Relaxed structures: WMoSTe3

One point defect at a time was put into WMoSTe3: S vacancy; W-on-Te antisite (site 2 of 3). The perfect cell has 24 atoms. Its lattice was held, and the atoms relaxed.

A neutral S vacancy in WMoSTe3 (P3m1), 24-atom cell, spin-polarized, relaxed in rev-vdW-DF2 (VASP):
{"group": "P3m1", "cell": {"a": 6.882, "c": 13.617}, "sites": [["Mo", "1b", "1/3", "2/3", 0.2674], ["Mo", "3d", 0.3395, 0.1698, 0.2689], ["S", "3d", 0.0022, 0.5011, 0.3724], ["Te", "1a", 0, 0, 0.1383], ["Te", "1b", "1/3", "2/3", 0.6056], ["Te", "1b", "1/3", "2/3", 0.8785], ["Te", "3d", 0.3331, 0.1665, 0.6054], ["Te", "3d", 0.3332, 0.1666, 0.8791], ["Te", "3d", 0.5019, 0.0038, 0.1297], ["W", "1a", 0, 0, 0.7425], ["W", "3d", 0.5002, 0.0005, 0.7423]]}

A neutral W-on-Te antisite (site 2 of 3) in WMoSTe3 (P3m1), 24-atom cell, relaxed in rev-vdW-DF2 (VASP):
{"group": "P3m1", "cell": {"a": 6.882, "c": 13.617}, "sites": [["Mo", "1b", "1/3", "2/3", 0.2674], ["Mo", "3d", 0.2988, 0.1494, 0.2639], ["S", "1a", 0, 0, 0.3835], ["S", "3d", 0.5002, 0.0003, 0.3677], ["Te", "1b", "1/3", "2/3", 0.6078], ["Te", "1b", "1/3", "2/3", 0.8818], ["Te", "3d", 0.0033, 0.5016, 0.1272], ["Te", "3d", 0.3301, 0.1651, 0.8819], ["Te", "3d", 0.3349, 0.1675, 0.608], ["W", "1a", 0, 0, 0.133], ["W", "1a", 0, 0, 0.7437], ["W", "3d", 0.0005, 0.5002, 0.7457]]}
